Relaxed structures: ZrPCl

Biaxial strain was applied to ZrPCl in the (0001) plane. Positive strain is tensile. The atoms and the rest of the lattice relaxed, so that the only stress is the imposed one.

ZrPCl (P3m1), relaxed in PBE+D3(BJ) (GPAW):
{"group": "P3m1", "cell": {"a": 3.656, "c": 5.899}, "sites": [["Cl", "1c", "2/3", "1/3", 0.2683], ["P", "1a", 0, 0, 0.7521], ["Zr", "1b", "1/3", "2/3", 0.9796]]}

ZrPCl (P3m1), -2.4% biaxial strain in the (0001) plane, relaxed in PBE+D3(BJ) (GPAW):
{"group": "P3m1", "cell": {"a": 3.568, "c": 5.959}, "sites": [["Cl", "1c", "2/3", "1/3", 0.2718], ["P", "1a", 0, 0, 0.7474], ["Zr", "1b", "1/3", "2/3", 0.9808]]}

ZrPCl (P3m1), -1.2% biaxial strain in the (0001) plane, relaxed in PBE+D3(BJ) (GPAW):
{"group": "P3m1", "cell": {"a": 3.612, "c": 5.93}, "sites": [["Cl", "1c", "2/3", "1/3", 0.27], ["P", "1a", 0, 0, 0.7498], ["Zr", "1b", "1/3", "2/3", 0.9802]]}

ZrPCl (P3m1), +1.2% biaxial strain in the (0001) plane, relaxed in PBE+D3(BJ) (GPAW):
{"group": "P3m1", "cell": {"a": 3.7, "c": 5.868}, "sites": [["Cl", "1c", "2/3", "1/3", 0.2666], ["P", "1a", 0, 0, 0.7545], ["Zr", "1b", "1/3", "2/3", 0.9789]]}

ZrPCl (P3m1), +2.4% biaxial strain in the (0001) plane, relaxed in PBE+D3(BJ) (GPAW):
{"group": "P3m1", "cell": {"a": 3.744, "c": 5.834}, "sites": [["Cl", "1c", "2/3", "1/3", 0.2649], ["P", "1a", 0, 0, 0.757], ["Zr", "1b", "1/3", "2/3", 0.9781]]}

ZrPCl (P3m1), +2.4% biaxial strain in the (0001) plane, other dimensions held, relaxed in PBE+D3(BJ) (GPAW):
{"group": "P3m1", "cell": {"a": 3.744, "c": 5.9}, "sites": [["Cl", "1c", "2/3", "1/3", 0.2627], ["P", "1a", 0, 0, 0.7592], ["Zr", "1b", "1/3", "2/3", 0.9781]]}
